Relaxed structures: RuCuAl

The amount of Mo in RuCuAl was varied, by putting it in place of one Ru atom in cells of 48, 24 and 12 atoms. In each cell the atoms and the lattice relaxed.

RuCuAl (F-43m), relaxed in r2SCAN (our DFT code):
{"group": "F-43m", "cell": {"a": 5.628}, "sites": [["Al", "4d", 0.25, 0.25, 0.75], ["Cu", "4b", 0, 0, 0.5], ["Ru", "4c", 0.25, 0.25, 0.25]]}

RuCuAl (F-43m), relaxed in LDA (GPAW):
{"group": "F-43m", "cell": {"a": 5.559}, "sites": [["Al", "4d", 0.25, 0.25, 0.75], ["Cu", "4b", 0, 0, 0.5], ["Ru", "4c", 0.25, 0.25, 0.25]]}

RuCuAl (F-43m), relaxed in LAK (VASP):
{"group": "F-43m", "cell": {"a": 5.701}, "sites": [["Al", "4d", 0.25, 0.25, 0.75], ["Cu", "4b", 0, 0, 0.5], ["Ru", "4c", 0.25, 0.25, 0.25]]}

RuCuAl (F-43m), relaxed in PBE0 (VASP):
{"group": "F-43m", "cell": {"a": 5.605}, "sites": [["Al", "4d", 0.25, 0.25, 0.75], ["Cu", "4b", 0, 0, 0.5], ["Ru", "4c", 0.25, 0.25, 0.25]]}

Mo substituting for Ru in RuCuAl (F-43m), 6.25% Mo, spin-polarized, relaxed in r2SCAN (our DFT code):
{"group": "I-43m", "cell": {"a": 11.275}, "sites": [["Al", "8c", 0.2492, 0.2492, 0.7508], ["Al", "12d", 0, 0.25, 0.5], ["Al", "12e", 0, 0, 0.2554], ["Cu", "8c", 0.1238, 0.1238, 0.1238], ["Cu", "24g", 0.1251, 0.1251, 0.6252], ["Mo", "2a", 0, 0, 0], ["Ru", "6b", 0, 0, 0.5], ["Ru", "24g", 0.0016, 0.2501, 0.2501]]}

Mo substituting for Ru in RuCuAl (F-43m), 6.25% Mo, spin-polarized, relaxed in PBEsol (our DFT code) (doubtful):
{"group": "I-43m", "cell": {"a": 11.231}, "sites": [["Al", "8c", 0.2493, 0.2493, 0.7507], ["Al", "12d", 0, 0.25, 0.5], ["Al", "12e", 0, 0, 0.2543], ["Cu", "8c", 0.1237, 0.1237, 0.1237], ["Cu", "24g", 0.1248, 0.1248, 0.6255], ["Mo", "2a", 0, 0, 0], ["Ru", "6b", 0, 0, 0.5], ["Ru", "24g", 0.002, 0.2504, 0.2504]]}

Mo substituting for Ru in RuCuAl (F-43m), 12.5% Mo, relaxed in r2SCAN (our DFT code):
{"group": "F-43m", "cell": {"a": 11.284}, "sites": [["Al", "4a", 0, 0, 0], ["Al", "4b", 0, 0, 0.5], ["Al", "24g", 0.0059, 0.25, 0.25], ["Cu", "16e", 0.1234, 0.1234, 0.3766], ["Cu", "16e", 0.1273, 0.1273, 0.8727], ["Mo", "4d", 0.25, 0.25, 0.75], ["Ru", "4c", 0.25, 0.25, 0.25], ["Ru", "24f", 0, 0, 0.2455]]}

Mo substituting for Ru in RuCuAl (F-43m), 12.5% Mo, relaxed in PBEsol (our DFT code):
{"group": "F-43m", "cell": {"a": 11.242}, "sites": [["Al", "4c", 0.25, 0.25, 0.25], ["Al", "4d", 0.25, 0.25, 0.75], ["Al", "24f", 0, 0, 0.2561], ["Cu", "16e", 0.1226, 0.1226, 0.1226], ["Cu", "16e", 0.1266, 0.1266, 0.6266], ["Mo", "4a", 0, 0, 0], ["Ru", "4b", 0, 0, 0.5], ["Ru", "24g", 0.0043, 0.25, 0.25]]}

Mo substituting for Ru in RuCuAl (F-43m), 25% Mo, spin-polarized, relaxed in r2SCAN (our DFT code):
{"group": "P-43m", "cell": {"a": 5.663}, "sites": [["Al", "1a", 0, 0, 0], ["Al", "3c", 0, 0.5, 0.5], ["Cu", "4e", 0.2519, 0.2519, 0.2519], ["Mo", "1b", 0.5, 0.5, 0.5], ["Ru", "3d", 0, 0, 0.5]]}

Mo substituting for Ru in RuCuAl (F-43m), 25% Mo, spin-polarized, relaxed in PBEsol (our DFT code) (doubtful):
{"group": "P-43m", "cell": {"a": 5.638}, "sites": [["Al", "1a", 0, 0, 0], ["Al", "3c", 0, 0.5, 0.5], ["Cu", "4e", 0.2523, 0.2523, 0.2523], ["Mo", "1b", 0.5, 0.5, 0.5], ["Ru", "3d", 0, 0, 0.5]]}

Mo substituting for Ru in RuCuAl (F-43m), 25% Mo, spin-polarized, relaxed in LDA (GPAW) (doubtful):
{"group": "P-43m", "cell": {"a": 5.588}, "sites": [["Al", "1a", 0, 0, 0], ["Al", "3c", 0, 0.5, 0.5], ["Cu", "4e", 0.2524, 0.2524, 0.2524], ["Mo", "1b", 0.5, 0.5, 0.5], ["Ru", "3d", 0, 0, 0.5]]}

Mo substituting for Ru in RuCuAl (F-43m), 25% Mo, spin-polarized, relaxed in LAK (VASP):
{"group": "P-43m", "cell": {"a": 5.737}, "sites": [["Al", "1a", 0, 0, 0], ["Al", "3c", 0, 0.5, 0.5], ["Cu", "4e", 0.2525, 0.2525, 0.2525], ["Mo", "1b", 0.5, 0.5, 0.5], ["Ru", "3d", 0, 0, 0.5]]}
